Relaxed structures: CaPtAl

In CaPtAl, every Ca atom was replaced by Sr or Zr. Each began in the structure of CaPtAl, and the atoms and the lattice relaxed within its symmetry.

CaPtAl (P-62m), relaxed in vdW-DF3-opt1 (Quantum ESPRESSO):
{"group": "P-62m", "cell": {"a": 6.843, "c": 4.292}, "sites": [["Al", "3g", 0, 0.2376, 0.5], ["Ca", "3f", 0, 0.5812, 0], ["Pt", "1a", 0, 0, 0], ["Pt", "2d", "1/3", "2/3", 0.5]]}

CaPtAl (P-62m), relaxed in vdW-DF-cx (VASP):
{"group": "P-62m", "cell": {"a": 6.847, "c": 4.311}, "sites": [["Al", "3g", 0, 0.2373, 0.5], ["Ca", "3f", 0, 0.5809, 0], ["Pt", "1a", 0, 0, 0], ["Pt", "2d", "1/3", "2/3", 0.5]]}

CaPtAl (P-62m), relaxed in rSCAN (VASP):
{"group": "P-62m", "cell": {"a": 6.88, "c": 4.32}, "sites": [["Al", "3g", 0, 0.2355, 0.5], ["Ca", "3f", 0, 0.5811, 0], ["Pt", "1a", 0, 0, 0], ["Pt", "2d", "1/3", "2/3", 0.5]]}

CaPtAl (P-62m), relaxed in HSE12s (our DFT code):
{"group": "P-62m", "cell": {"a": 6.897, "c": 4.323}, "sites": [["Al", "3g", 0, 0.2356, 0.5], ["Ca", "3f", 0, 0.5817, 0], ["Pt", "1a", 0, 0, 0], ["Pt", "2d", "1/3", "2/3", 0.5]]}

CaPtAl (P-62m), relaxed in HSE06 (our DFT code):
{"group": "P-62m", "cell": {"a": 6.896, "c": 4.325}, "sites": [["Al", "3g", 0, 0.2358, 0.5], ["Ca", "3f", 0, 0.5816, 0], ["Pt", "1a", 0, 0, 0], ["Pt", "2d", "1/3", "2/3", 0.5]]}

SrPtAl (P-62m), relaxed in vdW-DF3-opt1 (Quantum ESPRESSO):
{"group": "P-62m", "cell": {"a": 7.097, "c": 4.404}, "sites": [["Al", "3g", 0, 0.2301, 0.5], ["Pt", "1a", 0, 0, 0], ["Pt", "2d", "1/3", "2/3", 0.5], ["Sr", "3f", 0, 0.5777, 0]]}

SrPtAl (P-62m), relaxed in vdW-DF-cx (VASP):
{"group": "P-62m", "cell": {"a": 7.097, "c": 4.421}, "sites": [["Al", "3g", 0, 0.2301, 0.5], ["Pt", "1a", 0, 0, 0], ["Pt", "2d", "1/3", "2/3", 0.5], ["Sr", "3f", 0, 0.5773, 0]]}

SrPtAl (P-62m), relaxed in rSCAN (VASP):
{"group": "P-62m", "cell": {"a": 7.168, "c": 4.416}, "sites": [["Al", "3g", 0, 0.2263, 0.5], ["Pt", "1a", 0, 0, 0], ["Pt", "2d", "1/3", "2/3", 0.5], ["Sr", "3f", 0, 0.5772, 0]]}

SrPtAl (P-62m), relaxed in HSE12s (our DFT code):
{"group": "P-62m", "cell": {"a": 7.176, "c": 4.412}, "sites": [["Al", "3g", 0, 0.2265, 0.5], ["Pt", "1a", 0, 0, 0], ["Pt", "2d", "1/3", "2/3", 0.5], ["Sr", "3f", 0, 0.5782, 0]]}

SrPtAl (P-62m), relaxed in HSE06 (our DFT code):
{"group": "P-62m", "cell": {"a": 7.173, "c": 4.417}, "sites": [["Al", "3g", 0, 0.227, 0.5], ["Pt", "1a", 0, 0, 0], ["Pt", "2d", "1/3", "2/3", 0.5], ["Sr", "3f", 0, 0.5781, 0]]}

ZrPtAl (P-62m), unstable to distortion according to a learned potential, relaxed in vdW-DF3-opt1 (Quantum ESPRESSO):
{"group": "P-62m", "cell": {"a": 7.028, "c": 3.692}, "sites": [["Al", "3g", 0, 0.2557, 0.5], ["Pt", "1a", 0, 0, 0], ["Pt", "2d", "1/3", "2/3", 0.5], ["Zr", "3f", 0, 0.5963, 0]]}

ZrPtAl (P-62m), unstable to distortion according to a learned potential, relaxed in rSCAN (VASP) (doubtful: it relaxed to a cell whose proportions differ from the given one's by over 8%):
{"group": "P-62m", "cell": {"a": 6.843, "c": 3.928}, "sites": [["Al", "3g", 0, 0.2486, 0.5], ["Pt", "1a", 0, 0, 0], ["Pt", "2d", "1/3", "2/3", 0.5], ["Zr", "3f", 0, 0.5868, 0]]}

ZrPtAl (P-62m), unstable to distortion according to a learned potential, relaxed in HSE12s (our DFT code):
{"group": "P-62m", "cell": {"a": 7.109, "c": 3.62}, "sites": [["Al", "3g", 0, 0.2566, 0.5], ["Pt", "1a", 0, 0, 0], ["Pt", "2d", "1/3", "2/3", 0.5], ["Zr", "3f", 0, 0.5972, 0]]}

SrPtAl (P-62m), held on the lattice of CaPtAl, relaxed in PBEsol (our DFT code):
{"group": "P-62m", "cell": {"a": 6.828, "c": 4.301}, "sites": [["Al", "3g", 0, 0.2312, 0.5], ["Pt", "1a", 0, 0, 0], ["Pt", "2d", "1/3", "2/3", 0.5], ["Sr", "3f", 0, 0.5734, 0]]}

SrPtAl (P-62m), held on the lattice of CaPtAl, relaxed in vdW-DF3-opt1 (Quantum ESPRESSO):
{"group": "P-62m", "cell": {"a": 6.843, "c": 4.292}, "sites": [["Al", "3g", 0, 0.2309, 0.5], ["Pt", "1a", 0, 0, 0], ["Pt", "2d", "1/3", "2/3", 0.5], ["Sr", "3f", 0, 0.5735, 0]]}

SrPtAl (P-62m), held on the lattice of CaPtAl, relaxed in rSCAN (VASP):
{"group": "P-62m", "cell": {"a": 6.88, "c": 4.32}, "sites": [["Al", "3g", 0, 0.2286, 0.5], ["Pt", "1a", 0, 0, 0], ["Pt", "2d", "1/3", "2/3", 0.5], ["Sr", "3f", 0, 0.5729, 0]]}

SrPtAl (P-62m), held on the lattice of CaPtAl, relaxed in HSE12s (our DFT code):
{"group": "P-62m", "cell": {"a": 6.896, "c": 4.324}, "sites": [["Al", "3g", 0, 0.2289, 0.5], ["Pt", "1a", 0, 0, 0], ["Pt", "2d", "1/3", "2/3", 0.5], ["Sr", "3f", 0, 0.574, 0]]}

SrPtAl (P-62m), held on the lattice of CaPtAl, relaxed in HSE06 (our DFT code):
{"group": "P-62m", "cell": {"a": 6.896, "c": 4.326}, "sites": [["Al", "3g", 0, 0.2292, 0.5], ["Pt", "1a", 0, 0, 0], ["Pt", "2d", "1/3", "2/3", 0.5], ["Sr", "3f", 0, 0.5739, 0]]}
